Orthorhombic Sc3MnCu2Pb3 from first principles

This crystal was modelled from ScCuGe (P-62m) by replacing Ge by Pb, then replacing 33.3% of the Cu by Mn in an ordered pattern.

Method
PBEsol: plane-wave DFT (VASP), gave the structure
PET-OMat-S: machine-learned potential, relaxed for itself
r2SCAN: meta-GGA DFT (GPAW), at the PBEsol geometry
N12: plane-wave DFT (VASP), at the PBEsol geometry

Computing times, on virtual CPUs of a shared AMD EPYC server
Method | k-points | One run
PBEsol (VASP) | 5×5×7 | not given
N12 (VASP) | 5×5×7 | not given
r2SCAN (GPAW) | 5×5×7 | 11 min on 8 CPUs
PET-OMat-S | n/a | under 1 s on 1 CPU
PBEsol+DMFT (w2dynamics) | 8×6×6 | not given
One run is the wall time to compute the 9-atom cell from scratch, at fixed geometry with those k-points, plus any analysis of its bands, orbitals and charges, which differs between methods. DMFT's k-points and times are for primitive cells, which can have fewer atoms, and one run covers its bands and all the iterations of its loop.

A machine-learned potential finds that this structure, once disturbed, distorts and gains at least 7 meV per atom. The formation energy's elemental references include antiferromagnetic fcc Mn. N12 is a nonseparable gradient functional of the Minnesota family, fitted to molecules and solids. The density of states is a broadened average over interpolated bands, and can be 20% or more from the value at the Fermi level itself. The spins were started parallel, and another order may lie lower.

Structure
The crystal is orthorhombic (Amm2). Its primitive cell in extended XYZ format, in Å:
9
Lattice="3.4762 0 6.0209 -6.8007 0 -0.0876 0 -4.3874 0" pbc="T T T"
Sc 1.57 0 2.72
Sc -1.867 0 3.222
Sc 0.399 0 5.928
Mn 2.686 -2.194 4.653
Cu -0.754 -2.194 1.401
Cu -5.211 -2.194 -0.04
Pb 0.043 0 0.074
Pb -3.375 -2.194 1.902
Pb 0.01 -2.194 3.962

Stability
At 0 K, PET-OMat-S finds a vibration that is very soft or unstable.

Properties
Formation energy (eV/atom): PBEsol gives −0.194, PET-OMat-S gives −0.160
Spin moment per atom (μB): PBEsol gives 0.43, r2SCAN gives 0.45, N12 gives 0.41
Volume per atom (Å³): PBEsol gives 19.81, PET-OMat-S gives 20.75
Bulk modulus (GPa): PET-OMat-S gives 75
Density of states within 0.4 eV of E_F (states/eV per atom): PBEsol gives 0.60, r2SCAN gives 0.45, N12 gives 0.66

It has no band gap in PBEsol, and the states at the Fermi level are mainly Sc d and Mn d. Dynamical mean-field theory (PBEsol+DMFT in w2dynamics; U = 6 eV and J = 0.76 eV on Mn d) describes the paramagnet at 600 K. Such results depend on U and J. The paramagnet is a bad metal, in which d electrons of Mn scatter too strongly to form quasiparticles, so it has no mass enhancement. It has unscreened d moments of up to 3.6 μB.